Relaxed structures: Ca3Pb

Superlattices of Ca3Pb and La3Pb were built with (111) interfaces. Each has n planes of Ca and then n of La, and n was varied. Each stands free: its atoms and lattice relaxed, so the two kinds of layer share one in-plane lattice. The two pure crystals are given unstrained, in the same structure.

Ca3La3Pb2 (R-3m), 2 + 2 superlattice, relaxed in PBEsol:
{"group": "R-3m", "cell": {"a": 7.027, "c": 34.856}, "sites": [["Ca", "18h", 0.0009, 0.5004, 0.3746], ["La", "18h", 0.0139, 0.507, 0.8723], ["Pb", "6c", 0, 0, 0.1231], ["Pb", "6c", 0, 0, 0.375]]}

Ca3La3Pb2 (R-3m), 2 + 2 superlattice, relaxed in r2SCAN:
{"group": "R-3m", "cell": {"a": 7.133, "c": 35.46}, "sites": [["Ca", "18h", 0.0012, 0.5006, 0.8743], ["La", "18h", 0.0133, 0.5066, 0.3726], ["Pb", "6c", 0, 0, 0.1258], ["Pb", "6c", 0, 0, 0.3767]]}

La3Pb (Pm-3m), relaxed in PBEsol:
{"group": "Pm-3m", "cell": {"a": 4.987}, "sites": [["La", "3c", 0, 0.5, 0.5], ["Pb", "1a", 0, 0, 0]]}
